Relaxed structures: Ti3Pd5

In Ti3Pd5, one Pd atom in 20 (next to 9 Pd and 5 Ti) was replaced by Nb or Hf. All runs used one cell of 32 atoms, in which the atoms and the lattice relaxed.

Nb substituting for Pd (next to 9 Pd and 5 Ti) in Ti3Pd5 (P4/mmm), 1 in 20, relaxed in r2SCAN:
{"group": "I4mm", "cell": {"a": 6.505, "c": 23.397}, "sites": [["Nb", "2a", 0, 0, 0.125], ["Pd", "2a", 0, 0, 0.253], ["Pd", "2a", 0, 0, 0.3705], ["Pd", "2a", 0, 0, 0.6273], ["Pd", "2a", 0, 0, 0.7519], ["Pd", "2a", 0, 0, 0.8729], ["Pd", "4b", 0, 0.5, 0.1294], ["Pd", "4b", 0, 0.5, 0.2517], ["Pd", "4b", 0, 0.5, 0.3711], ["Pd", "8c", 0.2438, 0.2438, 0.0578], ["Pd", "8c", 0.2454, 0.2454, 0.4405], ["Ti", "2a", 0, 0, 0.5015], ["Ti", "2a", 0, 0, 0.9911], ["Ti", "4b", 0, 0.5, 0.0002], ["Ti", "8c", 0.2482, 0.2482, 0.1838], ["Ti", "8c", 0.2499, 0.2499, 0.3184]]}

Nb substituting for Pd (next to 9 Pd and 5 Ti) in Ti3Pd5 (P4/mmm), 1 in 20, relaxed in PBEsol:
{"group": "I4mm", "cell": {"a": 6.475, "c": 23.119}, "sites": [["Nb", "2a", 0, 0, 0.1255], ["Pd", "2a", 0, 0, 0.2532], ["Pd", "2a", 0, 0, 0.3708], ["Pd", "2a", 0, 0, 0.6268], ["Pd", "2a", 0, 0, 0.7516], ["Pd", "2a", 0, 0, 0.8732], ["Pd", "4b", 0, 0.5, 0.1291], ["Pd", "4b", 0, 0.5, 0.2515], ["Pd", "4b", 0, 0.5, 0.3712], ["Pd", "8c", 0.2438, 0.2438, 0.0581], ["Pd", "8c", 0.2453, 0.2453, 0.4402], ["Ti", "2a", 0, 0, 0.5017], ["Ti", "2a", 0, 0, 0.9914], ["Ti", "4b", 0, 0.5, 0.0001], ["Ti", "8c", 0.2485, 0.2485, 0.1837], ["Ti", "8c", 0.2498, 0.2498, 0.3184]]}

Nb substituting for Pd (next to 9 Pd and 5 Ti) in Ti3Pd5 (P4/mmm), 1 in 20, relaxed in HSE06:
{"group": "I4mm", "cell": {"a": 6.482, "c": 23.465}, "sites": [["Nb", "2a", 0, 0, 0.124], ["Pd", "2a", 0, 0, 0.2526], ["Pd", "2a", 0, 0, 0.3701], ["Pd", "2a", 0, 0, 0.628], ["Pd", "2a", 0, 0, 0.7525], ["Pd", "2a", 0, 0, 0.8725], ["Pd", "4b", 0, 0.5, 0.1297], ["Pd", "4b", 0, 0.5, 0.2521], ["Pd", "4b", 0, 0.5, 0.3707], ["Pd", "8c", 0.2436, 0.2436, 0.0575], ["Pd", "8c", 0.2455, 0.2455, 0.4407], ["Ti", "2a", 0, 0, 0.5016], ["Ti", "2a", 0, 0, 0.9907], ["Ti", "4b", 0, 0.5, 0.0002], ["Ti", "8c", 0.2471, 0.2471, 0.1838], ["Ti", "8c", 0.25, 0.25, 0.3186]]}

Nb substituting for Pd (next to 9 Pd and 5 Ti) in Ti3Pd5 (P4/mmm), 1 in 20, relaxed in HISS:
{"group": "I4mm", "cell": {"a": 6.463, "c": 23.489}, "sites": [["Nb", "2a", 0, 0, 0.1226], ["Pd", "2a", 0, 0, 0.2522], ["Pd", "2a", 0, 0, 0.3699], ["Pd", "2a", 0, 0, 0.6282], ["Pd", "2a", 0, 0, 0.7519], ["Pd", "2a", 0, 0, 0.8721], ["Pd", "4b", 0, 0.5, 0.1298], ["Pd", "4b", 0, 0.5, 0.2522], ["Pd", "4b", 0, 0.5, 0.3707], ["Pd", "8c", 0.2421, 0.2421, 0.0576], ["Pd", "8c", 0.2452, 0.2452, 0.441], ["Ti", "2a", 0, 0, 0.5018], ["Ti", "2a", 0, 0, 0.9895], ["Ti", "4b", 0, 0.5, 0.0003], ["Ti", "8c", 0.2476, 0.2476, 0.1842], ["Ti", "8c", 0.25, 0.25, 0.8186]]}

Hf substituting for Pd (next to 9 Pd and 5 Ti) in Ti3Pd5 (P4/mmm), 1 in 20, relaxed in r2SCAN:
{"group": "I4mm", "cell": {"a": 6.553, "c": 23.259}, "sites": [["Hf", "2a", 0, 0, 0.1108], ["Pd", "2a", 0, 0, 0.2461], ["Pd", "2a", 0, 0, 0.3691], ["Pd", "2a", 0, 0, 0.6316], ["Pd", "2a", 0, 0, 0.7526], ["Pd", "2a", 0, 0, 0.8729], ["Pd", "4b", 0, 0.5, 0.1317], ["Pd", "4b", 0, 0.5, 0.2528], ["Pd", "4b", 0, 0.5, 0.372], ["Pd", "8c", 0.2435, 0.2435, 0.5591], ["Pd", "8c", 0.2453, 0.2453, 0.4403], ["Ti", "2a", 0, 0, 0.4962], ["Ti", "2a", 0, 0, 0.9872], ["Ti", "4b", 0, 0.5, 0.0007], ["Ti", "8c", 0.2462, 0.2462, 0.6862], ["Ti", "8c", 0.2494, 0.2494, 0.3191]]}

Hf substituting for Pd (next to 9 Pd and 5 Ti) in Ti3Pd5 (P4/mmm), 1 in 20, relaxed in PBEsol:
{"group": "I4mm", "cell": {"a": 6.521, "c": 22.993}, "sites": [["Hf", "2a", 0, 0, 0.1124], ["Pd", "2a", 0, 0, 0.2476], ["Pd", "2a", 0, 0, 0.3696], ["Pd", "2a", 0, 0, 0.6311], ["Pd", "2a", 0, 0, 0.7524], ["Pd", "2a", 0, 0, 0.8732], ["Pd", "4b", 0, 0.5, 0.1311], ["Pd", "4b", 0, 0.5, 0.2524], ["Pd", "4b", 0, 0.5, 0.372], ["Pd", "8c", 0.2442, 0.2442, 0.5592], ["Pd", "8c", 0.2455, 0.2455, 0.4401], ["Ti", "2a", 0, 0, 0.4968], ["Ti", "2a", 0, 0, 0.9881], ["Ti", "4b", 0, 0.5, 0.0004], ["Ti", "8c", 0.2463, 0.2463, 0.686], ["Ti", "8c", 0.2494, 0.2494, 0.3189]]}

Hf substituting for Pd (next to 9 Pd and 5 Ti) in Ti3Pd5 (P4/mmm), 1 in 20, relaxed in HSE06:
{"group": "I4mm", "cell": {"a": 6.541, "c": 23.31}, "sites": [["Hf", "2a", 0, 0, 0.1079], ["Pd", "2a", 0, 0, 0.238], ["Pd", "2a", 0, 0, 0.3688], ["Pd", "2a", 0, 0, 0.6321], ["Pd", "2a", 0, 0, 0.7526], ["Pd", "2a", 0, 0, 0.8723], ["Pd", "4b", 0, 0.5, 0.1326], ["Pd", "4b", 0, 0.5, 0.2535], ["Pd", "4b", 0, 0.5, 0.3721], ["Pd", "8c", 0.2433, 0.2433, 0.5593], ["Pd", "8c", 0.245, 0.245, 0.4408], ["Ti", "2a", 0, 0, 0.4961], ["Ti", "2a", 0, 0, 0.9846], ["Ti", "4b", 0, 0.5, 0.0009], ["Ti", "8c", 0.2447, 0.2447, 0.6871], ["Ti", "8c", 0.2483, 0.2483, 0.3201]]}

Hf substituting for Pd (next to 9 Pd and 5 Ti) in Ti3Pd5 (P4/mmm), 1 in 20, relaxed in HISS:
{"group": "I4mm", "cell": {"a": 6.51, "c": 23.403}, "sites": [["Hf", "2a", 0, 0, 0.1075], ["Pd", "2a", 0, 0, 0.2361], ["Pd", "2a", 0, 0, 0.3688], ["Pd", "2a", 0, 0, 0.6324], ["Pd", "2a", 0, 0, 0.7535], ["Pd", "2a", 0, 0, 0.8723], ["Pd", "4b", 0, 0.5, 0.1327], ["Pd", "4b", 0, 0.5, 0.2535], ["Pd", "4b", 0, 0.5, 0.372], ["Pd", "8c", 0.2433, 0.2433, 0.5593], ["Pd", "8c", 0.2447, 0.2447, 0.4412], ["Ti", "2a", 0, 0, 0.4963], ["Ti", "2a", 0, 0, 0.984], ["Ti", "4b", 0, 0.5, 0.0011], ["Ti", "8c", 0.2444, 0.2444, 0.6872], ["Ti", "8c", 0.2479, 0.2479, 0.32]]}
